Relaxed structures: TmAu2In

In TmAu2In, every Au atom was replaced by Li, Fe or Ag. Each began in the structure of TmAu2In, and the atoms and the lattice relaxed within its symmetry.

TmLi2In (Fm-3m), spin-polarized, relaxed in PBEsol:
{"group": "Fm-3m", "cell": {"a": 6.87}, "sites": [["In", "4a", 0, 0, 0], ["Li", "8c", 0.25, 0.25, 0.25], ["Tm", "4b", 0, 0, 0.5]]}

TmLi2In (Fm-3m), held on the lattice of TmAu2In, spin-polarized, relaxed in PBEsol:
{"group": "Fm-3m", "cell": {"a": 6.883}, "sites": [["In", "4a", 0, 0, 0], ["Li", "8c", 0.25, 0.25, 0.25], ["Tm", "4b", 0, 0, 0.5]]}
